Relaxed structures: PdNi7Ge4

In PdNi7Ge4, one Ni atom in 14 (site 2 of 7) was replaced by Fe, Cu or Ir. All runs used one cell of 24 atoms, in which the atoms and the lattice relaxed.

PdNi7Ge4 (Pm), relaxed in r2SCAN (our DFT code):
{"group": "Pm", "cell": {"a": 5.158, "b": 3.815, "c": 7.337, "beta": 91.19}, "sites": [["Ge", "1a", 0.2883, 0, 0.3691], ["Ge", "1a", 0.7861, 0, 0.1164], ["Ge", "1b", 0.2135, 0.5, 0.8957], ["Ge", "1b", 0.6999, 0.5, 0.6157], ["Ni", "1a", 0.3365, 0, 0.0569], ["Ni", "1a", 0.4662, 0, 0.7171], ["Ni", "1a", 0.817, 0, 0.4422], ["Ni", "1a", 0.9548, 0, 0.8048], ["Ni", "1b", 0.0443, 0.5, 0.1967], ["Ni", "1b", 0.5507, 0.5, 0.2875], ["Ni", "1b", 0.6721, 0.5, 0.9385], ["Pd", "1b", 0.1706, 0.5, 0.5594]]}

PdNi7Ge4 (Pm), relaxed in PBEsol (our DFT code):
{"group": "Pm", "cell": {"a": 5.101, "b": 3.816, "c": 7.328, "beta": 91.15}, "sites": [["Ge", "1a", 0.2929, 0, 0.3709], ["Ge", "1a", 0.7899, 0, 0.1153], ["Ge", "1b", 0.2097, 0.5, 0.8961], ["Ge", "1b", 0.6968, 0.5, 0.6153], ["Ni", "1a", 0.3339, 0, 0.0571], ["Ni", "1a", 0.4635, 0, 0.719], ["Ni", "1a", 0.8166, 0, 0.4422], ["Ni", "1a", 0.9541, 0, 0.8007], ["Ni", "1b", 0.0456, 0.5, 0.1998], ["Ni", "1b", 0.5518, 0.5, 0.2853], ["Ni", "1b", 0.6741, 0.5, 0.9389], ["Pd", "1b", 0.1711, 0.5, 0.5593]]}

PdNi7Ge4 (Pm), relaxed in SOGGA (VASP):
{"group": "Pm", "cell": {"a": 5.062, "b": 3.814, "c": 7.312, "beta": 91.18}, "sites": [["Ge", "1a", 0.2074, 0, 0.8963], ["Ge", "1a", 0.6951, 0, 0.6154], ["Ge", "1b", 0.2961, 0.5, 0.372], ["Ge", "1b", 0.7925, 0.5, 0.1146], ["Ni", "1a", 0.0467, 0, 0.2019], ["Ni", "1a", 0.5526, 0, 0.2835], ["Ni", "1a", 0.6753, 0, 0.9392], ["Ni", "1b", 0.3323, 0.5, 0.0573], ["Ni", "1b", 0.4613, 0.5, 0.7206], ["Ni", "1b", 0.8162, 0.5, 0.4422], ["Ni", "1b", 0.9531, 0.5, 0.798], ["Pd", "1a", 0.1713, 0, 0.559]]}

PdNi7Ge4 (Pm), relaxed in r2SCAN+rVV10 (our DFT code):
{"group": "Pm", "cell": {"a": 5.124, "b": 3.808, "c": 7.317, "beta": 91.21}, "sites": [["Ge", "1a", 0.2121, 0, 0.8961], ["Ge", "1a", 0.6986, 0, 0.6156], ["Ge", "1b", 0.2903, 0.5, 0.3698], ["Ge", "1b", 0.7878, 0.5, 0.1159], ["Ni", "1a", 0.045, 0, 0.1979], ["Ni", "1a", 0.5513, 0, 0.2864], ["Ni", "1a", 0.673, 0, 0.9386], ["Ni", "1b", 0.3356, 0.5, 0.0571], ["Ni", "1b", 0.465, 0.5, 0.718], ["Ni", "1b", 0.8164, 0.5, 0.4422], ["Ni", "1b", 0.9544, 0.5, 0.8032], ["Pd", "1a", 0.1706, 0, 0.5593]]}

PdNi7Ge4 (Pm), relaxed in HSE06 (our DFT code):
{"group": "Pm", "cell": {"a": 5.227, "b": 3.786, "c": 7.284, "beta": 91.22}, "sites": [["Ge", "1a", 0.2182, 0, 0.895], ["Ge", "1a", 0.7023, 0, 0.6165], ["Ge", "1b", 0.2857, 0.5, 0.3692], ["Ge", "1b", 0.7831, 0.5, 0.1171], ["Ni", "1a", 0.0439, 0, 0.1918], ["Ni", "1a", 0.5506, 0, 0.2932], ["Ni", "1a", 0.6668, 0, 0.9378], ["Ni", "1b", 0.3421, 0.5, 0.0579], ["Ni", "1b", 0.4651, 0.5, 0.7094], ["Ni", "1b", 0.8222, 0.5, 0.4414], ["Ni", "1b", 0.9547, 0.5, 0.8109], ["Pd", "1a", 0.1653, 0, 0.5599]]}

Fe substituting for Ni (site 2 of 7) in PdNi7Ge4 (Pm), 1 in 14, relaxed in r2SCAN (our DFT code):
24
Lattice="-5.1523 -3.7939 -0.0375 5.1523 -3.7939 0.0375 0.0523 -3.7939 7.3704" pbc="T T T"
Ni -1.797 -5.691 0.438
Fe -1.632 -1.897 0.445
Ge 1.19 -5.691 0.775
Ge 0.971 -1.897 0.766
Ni -0.238 -7.523 1.477
Ni -0.238 -3.859 1.477
Ni -2.749 -3.801 2.051
Ni 2.403 -3.786 2.089
Ge -1.519 -5.691 2.823
Ge 3.646 -5.691 2.835
Pd -4.224 -5.691 3.206
Pd 0.904 -5.691 3.231
Ni -0.885 -7.6 4.127
Ni -0.885 -3.781 4.127
Ge 1.521 -7.582 4.662
Ge 1.521 -3.8 4.662
Ni -2.271 -5.691 5.212
Ni 2.889 -5.691 5.248
Ni 0.273 -9.485 5.943
Ni 0.286 -5.691 5.872
Ge -1.049 -7.588 6.531
Ge 4.103 -7.588 6.569
Ni -3.373 -7.603 6.922
Ni 1.779 -7.572 6.959

Fe substituting for Ni (site 2 of 7) in PdNi7Ge4 (Pm), 1 in 14, relaxed in PBEsol (our DFT code):
24
Lattice="-5.0968 -3.7952 -0.0405 5.0968 -3.7952 0.0405 0.056 -3.7952 7.3592" pbc="T T T"
Ni -1.759 -5.693 0.433
Fe -1.612 -1.898 0.443
Ge 1.147 -5.693 0.77
Ge 0.955 -1.898 0.765
Ni -0.24 -7.531 1.501
Ni -0.24 -3.855 1.501
Ni -2.736 -3.804 2.032
Ni 2.361 -3.786 2.072
Ge -1.519 -5.693 2.822
Ge 3.587 -5.693 2.837
Pd -4.18 -5.693 3.202
Pd 0.896 -5.693 3.231
Ni -0.876 -7.601 4.119
Ni -0.876 -3.784 4.119
Ge 1.534 -7.584 4.641
Ge 1.534 -3.801 4.641
Ni -2.237 -5.693 5.224
Ni 2.869 -5.693 5.257
Ni 0.294 -5.693 5.849
Ni 0.283 -9.488 5.905
Ge -1.013 -7.59 6.527
Ge 4.084 -7.591 6.568
Ni -3.341 -7.604 6.905
Ni 1.756 -7.577 6.946

Fe substituting for Ni (site 2 of 7) in PdNi7Ge4 (Pm), 1 in 14, relaxed in SOGGA (VASP):
24
Lattice="-5.0582 -3.7936 -0.0429 5.0582 -3.7936 0.0429 0.0592 -3.7936 7.3444" pbc="T T T"
Ni -1.727 -5.69 0.43
Fe -1.605 -1.897 0.441
Ge 1.115 -5.69 0.765
Ge 0.949 -1.897 0.764
Ni -0.242 -7.536 1.516
Ni -0.242 -3.845 1.516
Ni -2.726 -3.804 2.014
Ni 2.332 -3.783 2.057
Ge -1.516 -5.69 2.817
Ge 3.551 -5.69 2.834
Pd -4.148 -5.69 3.197
Pd 0.892 -5.69 3.227
Ni -0.871 -7.597 4.109
Ni -0.871 -3.784 4.109
Ge 1.542 -7.581 4.624
Ge 1.542 -3.8 4.624
Ni -2.213 -5.69 5.23
Ni 2.855 -5.69 5.263
Ni 0.301 -5.69 5.828
Ni 0.289 -9.484 5.875
Ge -0.988 -7.585 6.517
Ge 4.07 -7.59 6.56
Ni -3.317 -7.6 6.887
Ni 1.741 -7.575 6.93

Fe substituting for Ni (site 2 of 7) in PdNi7Ge4 (Pm), 1 in 14, relaxed in r2SCAN+rVV10 (our DFT code):
24
Lattice="-5.1181 -3.7863 -0.0389 5.1181 -3.7863 0.0389 0.054 -3.7863 7.3521" pbc="T T T"
Ni -1.774 -5.679 0.435
Fe -1.623 -1.893 0.444
Ge 1.166 -5.679 0.77
Ge 0.965 -1.893 0.764
Ni -0.238 -7.513 1.483
Ni -0.238 -3.846 1.483
Ni -2.738 -3.795 2.038
Ni 2.38 -3.778 2.077
Ge -1.515 -5.679 2.817
Ge 3.614 -5.679 2.831
Pd -4.197 -5.679 3.198
Pd 0.9 -5.679 3.224
Ni -0.881 -7.584 4.115
Ni -0.881 -3.775 4.115
Ge 1.523 -7.567 4.646
Ge 1.523 -3.792 4.646
Ni -2.251 -5.679 5.209
Ni 2.875 -5.679 5.244
Ni 0.278 -9.466 5.916
Ni 0.29 -5.679 5.852
Ge -1.031 -7.572 6.516
Ge 4.087 -7.573 6.555
Ni -3.351 -7.587 6.902
Ni 1.767 -7.558 6.941

Fe substituting for Ni (site 2 of 7) in PdNi7Ge4 (Pm), 1 in 14, relaxed in HSE06 (our DFT code):
24
Lattice="-5.1991 -3.7703 -0.0323 5.1991 -3.7703 0.0323 0.0457 -3.7703 7.3265" pbc="T T T"
Ni -1.814 -5.655 0.439
Fe -1.686 -1.885 0.451
Ge 1.209 -5.655 0.774
Ge 1.008 -1.885 0.763
Ni -0.242 -7.496 1.43
Ni -0.242 -3.815 1.43
Ni -2.771 -3.776 2.09
Ni 2.428 -3.765 2.122
Ge -1.518 -5.655 2.799
Ge 3.687 -5.655 2.811
Pd -4.283 -5.655 3.184
Pd 0.897 -5.655 3.202
Ni -0.875 -7.554 4.104
Ni -0.875 -3.757 4.104
Ge 1.51 -7.535 4.638
Ge 1.509 -3.776 4.638
Ni -2.305 -5.655 5.139
Ni 2.905 -5.655 5.175
Ni 0.259 -9.426 5.941
Ni 0.286 -5.655 5.868
Ge 4.12 -7.554 6.522
Ge -1.079 -7.527 6.489
Ni -3.388 -7.553 6.885
Ni 1.811 -7.528 6.917

Cu substituting for Ni (site 2 of 7) in PdNi7Ge4 (Pm), 1 in 14, relaxed in r2SCAN (our DFT code):
24
Lattice="-5.172 -3.8248 -0.055 5.172 -3.8248 0.055 0.0781 -3.8248 7.353" pbc="T T T"
Ni -1.602 -5.737 0.433
Cu -1.78 -1.912 0.426
Ge 0.958 -5.737 0.789
Ge 1.225 -1.912 0.784
Ni -0.224 -7.737 1.403
Ni -0.224 -3.737 1.403
Ni -2.723 -3.823 2.055
Ni 2.449 -3.827 2.11
Ge -1.517 -5.737 2.807
Ge 3.643 -5.737 2.916
Pd -4.253 -5.737 3.193
Pd 0.939 -5.737 3.266
Ni -0.904 -7.633 4.071
Ni -0.904 -3.841 4.071
Ge 1.534 -7.653 4.668
Ge 1.534 -3.821 4.668
Ni -2.261 -5.737 5.232
Ni 2.894 -5.737 5.285
Ni 0.301 -9.562 5.871
Ni 0.286 -5.737 5.962
Ge -1.036 -7.67 6.444
Ge 4.136 -7.629 6.499
Ni -3.355 -7.619 6.913
Ni 1.817 -7.68 6.968

Cu substituting for Ni (site 2 of 7) in PdNi7Ge4 (Pm), 1 in 14, relaxed in PBEsol (our DFT code):
24
Lattice="-5.1099 -3.8252 -0.0474 5.1099 -3.8252 0.0474 0.0664 -3.8252 7.3491" pbc="T T T"
Ni -1.59 -5.738 0.427
Cu -1.735 -1.913 0.425
Ge 0.949 -5.738 0.789
Ge 1.173 -1.913 0.78
Ni -0.227 -7.721 1.439
Ni -0.227 -3.754 1.439
Ni -2.712 -3.819 2.043
Ni 2.398 -3.831 2.09
Ge -1.521 -5.738 2.804
Ge 3.577 -5.738 2.91
Pd -4.204 -5.738 3.197
Pd 0.92 -5.738 3.265
Ni -0.903 -7.634 4.071
Ni -0.903 -3.842 4.071
Ge 1.534 -7.655 4.65
Ge 1.534 -3.82 4.65
Ni -2.233 -5.738 5.246
Ni 2.86 -5.738 5.292
Ni 0.301 -9.563 5.852
Ni 0.283 -5.738 5.924
Ge -1.01 -7.671 6.451
Ge 4.1 -7.629 6.498
Ni -3.339 -7.625 6.913
Ni 1.771 -7.676 6.961

Cu substituting for Ni (site 2 of 7) in PdNi7Ge4 (Pm), 1 in 14, relaxed in SOGGA (VASP):
24
Lattice="-5.0694 -3.8239 -0.0477 5.0694 -3.8239 0.0477 0.0665 -3.8239 7.3307" pbc="T T T"
Ni -1.58 -5.736 0.423
Cu -1.708 -1.912 0.423
Ge 0.942 -5.736 0.786
Ge 1.147 -1.912 0.775
Ni -0.229 -7.711 1.456
Ni -0.229 -3.76 1.456
Ni -2.704 -3.816 2.029
Ni 2.365 -3.832 2.077
Ge -1.518 -5.736 2.793
Ge 3.541 -5.736 2.904
Pd -4.169 -5.736 3.19
Pd 0.91 -5.736 3.26
Ni -0.899 -7.632 4.061
Ni -0.899 -3.84 4.061
Ge 1.54 -7.653 4.629
Ge 1.54 -3.819 4.629
Ni -2.211 -5.736 5.244
Ni 2.841 -5.736 5.292
Ni 0.304 -9.56 5.826
Ni 0.287 -5.736 5.891
Ge -0.987 -7.669 6.441
Ge 4.083 -7.626 6.489
Ni 1.75 -7.672 6.94
Ni -3.32 -7.624 6.892

Cu substituting for Ni (site 2 of 7) in PdNi7Ge4 (Pm), 1 in 14, relaxed in r2SCAN+rVV10 (our DFT code):
24
Lattice="-5.1351 -3.818 -0.0555 5.1351 -3.818 0.0555 0.0785 -3.818 7.3333" pbc="T T T"
Ni -1.591 -5.727 0.43
Cu -1.757 -1.909 0.424
Ge 0.954 -5.727 0.787
Ge 1.204 -1.909 0.779
Ni -0.224 -7.718 1.413
Ni -0.224 -3.736 1.413
Ni -2.712 -3.813 2.043
Ni 2.423 -3.823 2.098
Ge -1.514 -5.727 2.797
Ge 3.61 -5.727 2.908
Pd -4.222 -5.727 3.184
Pd 0.929 -5.727 3.26
Ni -0.902 -7.62 4.059
Ni -0.902 -3.834 4.059
Ge 1.536 -7.64 4.65
Ge 1.536 -3.814 4.65
Ni -2.24 -5.727 5.225
Ni 2.878 -5.727 5.279
Ni 0.305 -9.545 5.849
Ni 0.288 -5.727 5.934
Ge -1.017 -7.657 6.431
Ge 4.118 -7.615 6.486
Ni 1.801 -7.665 6.948
Ni -3.335 -7.607 6.892

Cu substituting for Ni (site 2 of 7) in PdNi7Ge4 (Pm), 1 in 14, relaxed in HSE06 (our DFT code):
24
Lattice="-5.2123 -3.8153 -0.0671 5.2123 -3.8153 0.0671 0.0965 -3.8153 7.3022" pbc="T T T"
Ni -1.62 -5.723 0.442
Cu -1.816 -1.908 0.42
Ge 0.953 -5.723 0.783
Ge 1.26 -1.908 0.778
Ni -0.222 -7.738 1.35
Ni -0.222 -3.708 1.35
Ni -2.739 -3.814 2.084
Ni 2.473 -3.817 2.151
Ge -1.519 -5.723 2.79
Ge 3.689 -5.723 2.91
Pd -4.293 -5.723 3.163
Pd 0.938 -5.723 3.242
Ni -0.882 -7.613 4.041
Ni -0.882 -3.833 4.041
Ge 1.554 -7.633 4.636
Ge 1.554 -3.813 4.636
Ni -2.268 -5.723 5.162
Ni 2.925 -5.723 5.231
Ni 0.316 -9.538 5.849
Ni 0.289 -5.723 5.951
Ge -1.034 -7.663 6.391
Ge 4.178 -7.599 6.458
Ni 1.869 -7.663 6.917
Ni -3.344 -7.598 6.85

Ir substituting for Ni (site 2 of 7) in PdNi7Ge4 (Pm), 1 in 14, relaxed in r2SCAN (our DFT code):
24
Lattice="-5.1885 -3.8203 -0.0228 5.1885 -3.8203 0.0228 0.0311 -3.8203 7.4077" pbc="T T T"
Ni -1.76 -5.73 0.445
Ir -1.657 -1.91 0.456
Ge 1.087 -5.73 0.769
Ge 1.052 -1.91 0.78
Ni -0.217 -7.576 1.496
Ni -0.217 -3.885 1.496
Ni -2.772 -3.855 2.11
Ni 2.416 -3.786 2.132
Ge -1.521 -5.73 2.839
Ge 3.626 -5.73 2.942
Pd -4.294 -5.73 3.229
Pd 0.919 -5.73 3.25
Ni -0.895 -7.641 4.136
Ni -0.895 -3.82 4.136
Ge 1.503 -7.641 4.688
Ge 1.503 -3.82 4.688
Ni -2.31 -5.73 5.163
Ni 2.879 -5.73 5.282
Ni 0.281 -9.551 5.947
Ni 0.281 -5.73 5.905
Ge -1.081 -7.69 6.503
Ge 4.108 -7.592 6.525
Ni -3.426 -7.658 6.975
Ni 1.762 -7.624 6.998

Ir substituting for Ni (site 2 of 7) in PdNi7Ge4 (Pm), 1 in 14, relaxed in PBEsol (our DFT code):
24
Lattice="-5.1253 -3.8215 -0.0227 5.1253 -3.8215 0.0227 0.0306 -3.8215 7.4029" pbc="T T T"
Ni -1.715 -5.732 0.444
Ir -1.644 -1.911 0.449
Ge 1.031 -5.732 0.766
Ge 1.035 -1.911 0.781
Ni -0.223 -7.593 1.524
Ni -0.223 -3.871 1.524
Ni -2.752 -3.85 2.089
Ni 2.373 -3.793 2.112
Ge -1.526 -5.732 2.843
Ge 3.568 -5.732 2.939
Pd -4.234 -5.732 3.231
Pd 0.905 -5.732 3.253
Ni -0.89 -7.643 4.132
Ni -0.89 -3.821 4.132
Ge 1.512 -7.641 4.672
Ge 1.512 -3.824 4.672
Ni -2.276 -5.732 5.186
Ni 2.853 -5.732 5.295
Ni 0.289 -9.554 5.911
Ni 0.282 -5.732 5.889
Ge -1.042 -7.692 6.505
Ge 4.084 -7.594 6.528
Ni -3.394 -7.656 6.969
Ni 1.732 -7.63 6.992

Ir substituting for Ni (site 2 of 7) in PdNi7Ge4 (Pm), 1 in 14, relaxed in SOGGA (VASP):
24
Lattice="-5.0854 -3.8196 -0.025 5.0854 -3.8196 0.025 0.0337 -3.8196 7.388" pbc="T T T"
Ni -1.689 -5.729 0.441
Ir -1.636 -1.91 0.445
Ge 1.001 -5.729 0.764
Ge 1.025 -1.91 0.78
Ni -0.228 -7.597 1.539
Ni -0.228 -3.861 1.539
Ni -2.742 -3.846 2.071
Ni 2.344 -3.793 2.096
Ge -1.525 -5.729 2.837
Ge 3.536 -5.729 2.933
Pd -4.196 -5.729 3.227
Pd 0.897 -5.729 3.249
Ni -0.885 -7.64 4.122
Ni -0.885 -3.819 4.122
Ge 1.521 -7.635 4.654
Ge 1.521 -3.824 4.654
Ni -2.25 -5.729 5.19
Ni 2.84 -5.729 5.3
Ni 0.295 -9.549 5.882
Ni 0.288 -5.729 5.869
Ge -1.014 -7.686 6.496
Ge 4.071 -7.592 6.521
Ni -3.37 -7.65 6.951
Ni 1.715 -7.629 6.976

Ir substituting for Ni (site 2 of 7) in PdNi7Ge4 (Pm), 1 in 14, relaxed in r2SCAN+rVV10 (our DFT code):
24
Lattice="-5.1494 -3.8139 -0.0222 5.1494 -3.8139 0.0222 0.0301 -3.8139 7.3914" pbc="T T T"
Ni -1.735 -5.721 0.444
Ir -1.648 -1.907 0.453
Ge 1.059 -5.721 0.765
Ge 1.044 -1.907 0.778
Ni -0.219 -7.57 1.506
Ni -0.219 -3.872 1.506
Ni -2.758 -3.847 2.096
Ni 2.392 -3.781 2.118
Ge -1.519 -5.721 2.835
Ge 3.592 -5.721 2.936
Pd -4.259 -5.721 3.224
Pd 0.912 -5.721 3.245
Ni -0.892 -7.628 4.126
Ni -0.892 -3.813 4.126
Ge 1.503 -7.627 4.673
Ge 1.503 -3.814 4.673
Ni -2.289 -5.721 5.162
Ni 2.86 -5.721 5.278
Ni 0.284 -9.535 5.92
Ni 0.28 -5.721 5.886
Ge -1.062 -7.677 6.491
Ge 4.088 -7.579 6.513
Ni -3.406 -7.644 6.96
Ni 1.743 -7.612 6.982

Ir substituting for Ni (site 2 of 7) in PdNi7Ge4 (Pm), 1 in 14, relaxed in HSE06 (our DFT code):
24
Lattice="-5.2605 -3.79 -0.0195 5.2605 -3.79 0.0195 0.0271 -3.79 7.3502" pbc="T T T"
Ni -1.827 -5.685 0.45
Ir -1.705 -1.895 0.463
Ge 1.141 -5.685 0.771
Ge 1.067 -1.895 0.772
Ni -0.224 -7.512 1.439
Ni -0.224 -3.858 1.439
Ni -2.816 -3.824 2.153
Ni 2.444 -3.756 2.173
Ge -1.52 -5.685 2.81
Ge 3.695 -5.685 2.913
Pd -4.378 -5.685 3.196
Pd 0.905 -5.685 3.216
Ni -0.874 -7.583 4.117
Ni -0.874 -3.787 4.117
Ge 1.509 -7.58 4.647
Ge 1.509 -3.79 4.647
Ni -2.348 -5.685 5.081
Ni 2.913 -5.685 5.195
Ni 0.271 -9.475 5.936
Ni 0.28 -5.685 5.884
Ge -1.116 -7.628 6.458
Ge 4.145 -7.532 6.477
Ni -3.455 -7.598 6.915
Ni 1.805 -7.562 6.934
